Relaxed structures: W3Ag

Films of W3Ag with (010) faces were cut to different thicknesses. Each has the bulk's composition, and bare surfaces. Indices refer to the conventional cell of the ordered crystal (Immm). On the cubic axes of the simpler crystal in which Ag and W aren't told apart, (010) is of the type {110}. The in-plane lattice was held at the bulk's, and all atoms relaxed.

W3Ag (Immm), relaxed in PBEsol (VASP):
{"group": "Immm", "cell": {"a": 3.306, "b": 4.421, "c": 8.726}, "sites": [["Ag", "2c", 0, 0, 0.5], ["W", "2a", 0, 0, 0], ["W", "4j", 0, 0.5, 0.2632]]}

The (010) surface of W3Ag (Immm), 4.4 Å film, relaxed in r2SCAN (VASP):
8
Lattice="8.803 0 0 0 3.3029 0 0 0 15.2103" pbc="T T F"
Ag 0 1.651 5.763
W 2.284 0 6.664
W 6.519 0 6.664
W 4.401 1.651 7.063
W 0 0 8.147
W 2.118 1.651 8.547
W 6.685 1.651 8.547
Ag 4.401 0 9.447

The (010) surface of W3Ag (Immm), 4.4 Å film, relaxed in PBEsol (VASP):
8
Lattice="8.7256 0 0 0 3.3058 0 0 0 15.2103" pbc="T T F"
Ag 0 1.653 5.802
W 2.273 0 6.664
W 6.452 0 6.664
W 4.363 1.653 7.072
W 0 0 8.139
W 2.09 1.653 8.546
W 6.636 1.653 8.546
Ag 4.363 0 9.408

The (010) surface of W3Ag (Immm), 6.6 Å film, relaxed in r2SCAN (VASP):
12
Lattice="8.803 0 0 0 3.3029 0 0 0 17.4206" pbc="T T F"
Ag 0 1.651 6.354
W 4.401 1.651 6.427
W 2.374 0 6.67
W 6.429 0 6.67
W 0 0 8.71
Ag 4.401 0 8.71
W 2.163 1.651 8.71
W 6.64 1.651 8.71
W 2.374 0 10.751
W 6.429 0 10.751
W 4.401 1.651 10.994
Ag 0 1.651 11.067

The (010) surface of W3Ag (Immm), 6.6 Å film, relaxed in PBEsol (VASP):
12
Lattice="8.7256 0 0 0 3.3058 0 0 0 17.4206" pbc="T T F"
Ag 0 1.653 6.397
W 4.363 1.653 6.452
W 2.349 0 6.68
W 6.377 0 6.68
W 0 0 8.71
Ag 4.363 0 8.71
W 2.139 1.653 8.71
W 6.587 1.653 8.71
W 2.349 0 10.741
W 6.377 0 10.741
Ag 0 1.653 11.024
W 4.363 1.653 10.969

The (010) surface of W3Ag (Immm), 8.8 Å film, relaxed in r2SCAN (VASP):
16
Lattice="8.803 0 0 0 3.3029 0 0 0 19.6309" pbc="T T F"
Ag 0 1.651 6.22
W 4.401 1.651 6.472
W 2.399 0 6.708
W 6.404 0 6.708
W 0 0 8.549
W 2.133 1.651 8.676
W 6.67 1.651 8.676
Ag 4.401 0 8.829
Ag 0 1.651 10.802
W 2.268 0 10.955
W 6.535 0 10.955
W 4.401 1.651 11.082
W 2.002 1.651 12.923
W 6.8 1.651 12.923
W 0 0 13.159
Ag 4.401 0 13.411

The (010) surface of W3Ag (Immm), 8.8 Å film, relaxed in PBEsol (VASP):
16
Lattice="8.7256 0 0 0 3.3058 0 0 0 19.6309" pbc="T T F"
Ag 0 1.653 6.278
W 4.363 1.653 6.505
W 2.371 0 6.722
W 6.355 0 6.722
W 0 0 8.58
W 2.114 1.653 8.684
W 6.612 1.653 8.684
Ag 4.363 0 8.831
Ag 0 1.653 10.8
W 2.249 0 10.947
W 6.477 0 10.947
W 4.363 1.653 11.051
W 1.992 1.653 12.909
W 6.734 1.653 12.909
W 0 0 13.126
Ag 4.363 0 13.353
